Computed properties of YZn2Al (P63/mmc)

YZn2Al was derived from YPd2Al (P63/mmc) by replacing Pd by Zn.

How was it computed?
Structure relaxed by r2SCAN in our DFT code. Relaxed separately: the hybrid HSE06 (our DFT code), PBEsol (our DFT code) and the machine-learned potential PET-MAD-S 1.6.

Computing times, on virtual CPUs of a shared AMD EPYC server
Method | k-points | One run
r2SCAN (our DFT code) | 10×10×4 | 38 s on 1 CPU
PBEsol (our DFT code) | 10×10×4 | 22 s on 1 CPU
MS-PBEl (VASP) | 10×10×4 | not given
r2SCAN+SOC (our DFT code) | 10×10×4 | 62 s on 1 CPU
HSE06 (our DFT code) | 8×8×3 | 28 s on 4 CPUs
PET-MAD-S 1.6 | n/a | 1 s on 1 CPU
One run is the wall time to compute the 8-atom cell from scratch, at fixed geometry with those k-points, plus any analysis of its bands, orbitals and charges, which differs between methods.

HSE06 tends to make a metal's bands too wide and its moments too large, so a GGA is often nearer to measurement. The density of states is a broadened average over interpolated bands, and can be 20% or more from the value at the Fermi level itself.

Where are the atoms?
data_YZn2Al
_symmetry_space_group_name_H-M 'P63/mmc'
_symmetry_Int_Tables_number 194
_cell_length_a 4.33
_cell_length_b 4.33
_cell_length_c 9.285
_cell_angle_alpha 90
_cell_angle_beta 90
_cell_angle_gamma 120
loop_
_atom_site_label
_atom_site_fract_x
_atom_site_fract_y
_atom_site_fract_z
Al1 0 0 0
Y1 0.3333 0.6667 0.25
Zn1 0.6667 0.3333 0.0847

What is known of its stability?
At 0 K, PBEsol finds no imaginary vibration at the zone centre.

What does the calculation predict?
Property | Method and value
Formation energy (eV/atom) | r2SCAN gives −0.419, HSE06 gives −0.393, PBEsol gives −0.379, PET-MAD-S 1.6 gives −0.440
Volume per atom (Å³) | r2SCAN gives 18.85, HSE06 gives 19.17, PBEsol gives 18.36, PET-MAD-S 1.6 gives 19.07
Bulk modulus (GPa) | r2SCAN gives 78, HSE06 gives 74, PBEsol gives 80, PET-MAD-S 1.6 gives 71
Density of states at E_F (states/eV per atom) | r2SCAN gives 0.21, HSE06 gives 0.18, PBEsol gives 0.22
Shear modulus (GPa) | r2SCAN gives 46, HSE06 gives 47, PBEsol gives 47, PET-MAD-S 1.6 gives 42
Debye temperature from elasticity (K) | r2SCAN gives 362, HSE06 gives 365, PBEsol gives 363, PET-MAD-S 1.6 gives 346

It has no band gap in r2SCAN. It has none in HSE06 either.